Computed properties of Au2In3Ag (P-4m2)

Au2In3Ag was built from Au2In3Sn (P-4m2; itself made from AuIn2 by substitution) by replacing Sn by Ag.

Method
The DFT code relaxed the cell in r2SCAN, with the DFT code's soft PAW datasets, plane waves to 500 eV, Gaussian smearing of 0.1 eV. A copy was also relaxed with the hybrid HSE06.

Computing times, on virtual CPUs of a shared AMD EPYC server
Method | k-points | One run
r2SCAN | 8×8×5 | 62 s on 1 CPU
r2SCAN+SOC | 8×8×5 | 2.2 min on 1 CPU
HSE06 | 7×7×4 | 68 s on 4 CPUs
HISS | 7×7×4 | 77 s on 4 CPUs
One run is the wall time to compute the 6-atom cell from scratch, at fixed geometry with those k-points, plus any analysis of its bands, orbitals and charges, which differs between methods.

The plasma energy is the unscreened one, from the bands' slopes on the Fermi surface, which was sampled on a fine grid of its own, and not on the k-mesh. It is not the plasmon's energy, which is shifted by transitions between bands. Among metals that have been measured, Drude fits to optical data mostly come within 10% of such values for simple and noble metals. They are up to about 40% lower for transition metals and their compounds, and lower still for strongly correlated ones. The mean over directions is a root mean square. Spin-orbit coupling can matter with Au: in tests on metals with 5d elements, it lowered the plasma energy by 5% typically and 17% at most. The resistivity is only the part that phonons cause in a perfect, ordered crystal, by the Boltzmann equation with harmonic phonons and no thermal expansion. In tests, half of 74 compounds measured 1.1 to 2 times r2SCAN's value, or 1.2 to 2.1 times PBEsol's, in part from their defects. A quarter measured more, carbides often several times as much, and a few about a third less than was computed. Spin-orbit coupling is left out, and can matter with Au: in tests with Ta, W, Re, Ir and Pt, leaving it out put the resistivity 4 to 36% low. The mean over directions is the inverse of the mean conductivity, and is near a polycrystal's value. HSE06 tends to make a metal's bands too wide and its moments too large, so a GGA is often nearer to measurement.

Structure
Tetragonal, P-4m2 (No. 115), with a = 4.595 Å, c = 6.493 Å
In 1d (0, 0, 1/2), 1a (0, 0, 0), 1b (1/2, 1/2, 0)
Ag 1c (1/2, 1/2, 1/2)
Au 2g (0, 1/2, 0.247)

Properties
Method | Formation energy (eV/atom) | Volume per atom (Å³) | Resistivity from phonons at 300 K (mean over directions), in μΩ cm | Drude plasma energy (mean over directions), in eV
r2SCAN | −0.217 | 22.85 | 10.9 | 7.16
HSE06 | −0.182 | 22.98 | n/a | n/a

It has no band gap in r2SCAN. It has none in HSE06 or HISS either.

Stability
At 0 K, r2SCAN finds no imaginary vibration in a supercell of 108 atoms.